Relaxed structures: Pb2HfTiO6

One point defect at a time was put into Pb2HfTiO6: O vacancy (next to 1 Hf and 1 Ti); Hf-on-Ti antisite. The perfect cell has 40 atoms. Its lattice was held, and the atoms relaxed.

A neutral O vacancy (next to 1 Hf and 1 Ti) in Pb2HfTiO6 (Pmm2), 40-atom cell, relaxed in PBEsol:
39
Lattice="0 0 -8.4269 0 -7.93 -4.2135 -8.026 0 -4.2135" pbc="T T T"
Ti -3.985 -7.898 -13.121
O -2.012 -7.925 -12.772
O -4.082 -6.032 -12.773
O -6.025 -3.95 -12.774
Pb -6.208 -6.027 -11.287
Pb -5.878 -1.896 -11.154
Pb -1.913 -6.028 -11.122
O -4.028 -3.826 -10.805
O 0 -7.799 -10.625
Ti -4.041 -7.898 -8.908
Hf -4.024 -4.003 -8.831
Hf 0 -3.834 -8.81
O -6.014 -7.925 -8.558
O -3.944 -6.032 -8.559
O -2.001 -3.95 -8.56
O -6.051 -0.026 -8.591
O -6.024 -3.959 -8.49
O -4.023 -1.892 -8.534
O 0 -1.865 -8.526
Pb -1.818 -6.027 -7.074
Pb -5.913 -1.939 -6.963
Pb -6.113 -6.028 -6.909
Pb -2.148 -1.896 -6.941
O 0 -4.016 -6.602
O -3.998 -3.826 -6.591
O -4.003 -0.056 -6.46
Ti 0 -7.926 -4.703
Ti 0 -0.116 -4.655
Hf -4.002 -4.003 -4.617
Hf 0 -3.982 -4.621
O -1.975 -0.026 -4.378
O 0 -6.041 -4.317
O -2.002 -3.959 -4.277
O -4.003 -1.892 -4.32
O 0 -1.949 -4.298
Pb -2.113 -1.939 -2.75
O 0 -4.125 -2.338
O 0 -0.002 -2.258
O -4.023 -0.056 -2.247

A neutral Hf-on-Ti antisite in Pb2HfTiO6 (Pmm2), 40-atom cell, relaxed in PBEsol:
{"group": "Fmm2", "cell": {"a": 15.86, "b": 16.052, "c": 8.427}, "sites": [["Hf", "4a", 0, 0, 0.5476], ["Hf", "8b", 0.25, 0.25, 0.0484], ["Hf", "8d", 0.2492, 0, 0.0487], ["O", "4a", 0, 0, 0.2699], ["O", "4a", 0, 0, 0.7806], ["O", "8b", 0.25, 0.25, 0.2827], ["O", "8c", 0, 0.1251, 0.0211], ["O", "8c", 0, 0.1291, 0.5105], ["O", "8c", 0, 0.2489, 0.766], ["O", "8d", 0.1193, 0, 0.02], ["O", "8d", 0.1249, 0, 0.4998], ["O", "8d", 0.2419, 0, 0.7819], ["O", "16e", 0.12, 0.25, 0.5129], ["O", "16e", 0.2487, 0.1252, 0.0106], ["Pb", "16e", 0.1203, 0.1225, 0.8303], ["Pb", "16e", 0.123, 0.1295, 0.3242], ["Ti", "4a", 0, 0, 0.0586], ["Ti", "8c", 0, 0.2487, 0.0566]]}
